Crystal record: WNb2Mo5 (I4/mmm)

This crystal was built from TiNb2Mo5 (I4/mmm) by replacing Ti by W.

How was it computed?
r2SCAN: meta-GGA DFT, gave the structure
HSE06: hybrid DFT, relaxed for itself
PBEsol: plane-wave DFT, relaxed for itself

Computing times, on virtual CPUs of a shared AMD EPYC server
Method | k-points | One run
r2SCAN | 9×9×9 | 58 s on 1 CPU
PBEsol | 9×9×9 | 38 s on 1 CPU
r2SCAN+SOC | 9×9×9 | 82 s on 2 CPUs
HSE06 | 7×7×7 | 39 s on 8 CPUs
One run is the wall time to compute the 8-atom cell from scratch, at fixed geometry with those k-points, plus any analysis of its bands, orbitals and charges, which differs between methods.

The resistivity is only the part that phonons cause in a perfect, ordered crystal, by the Boltzmann equation with harmonic phonons and no thermal expansion. In tests, half of 74 compounds measured 1.1 to 2 times r2SCAN's value, or 1.2 to 2.1 times PBEsol's, in part from their defects. A quarter measured more, carbides often several times as much, and a few about a third less than was computed. Spin-orbit coupling is left out, and can matter with W: in tests with Ta, W, Re, Ir and Pt, leaving it out put the resistivity 4 to 36% low. The mean over directions is the inverse of the mean conductivity, and is near a polycrystal's value. HSE06 tends to make a metal's bands too wide and its moments too large, so a GGA is often nearer to measurement.

Where are the atoms?
data_WNb2Mo5
_symmetry_space_group_name_H-M 'I4/mmm'
_symmetry_Int_Tables_number 139
_cell_length_a 6.374
_cell_length_b 6.374
_cell_length_c 6.37
_cell_angle_alpha 90
_cell_angle_beta 90
_cell_angle_gamma 90
loop_
_atom_site_label
_atom_site_fract_x
_atom_site_fract_y
_atom_site_fract_z
W1 0 0 0
Nb1 0 0.5 0
Mo1 0 0 0.5
Mo2 0.25 0.25 0.25

What is known of its stability?
At 0 K, r2SCAN finds no imaginary vibration in a supercell of 64 atoms.

What does the calculation predict?
Method | Formation energy (eV/atom) | Volume per atom (Å³) | Resistivity from phonons at 300 K (mean over directions), in μΩ cm | Bulk modulus (GPa)
r2SCAN | −0.098 | 16.18 | 4.79 | n/a
HSE06 | −0.106 | 15.95 | n/a | n/a
PBEsol | −0.095 | 15.85 | 4.61 | 261

It has no band gap in r2SCAN. It has none in HSE06 either.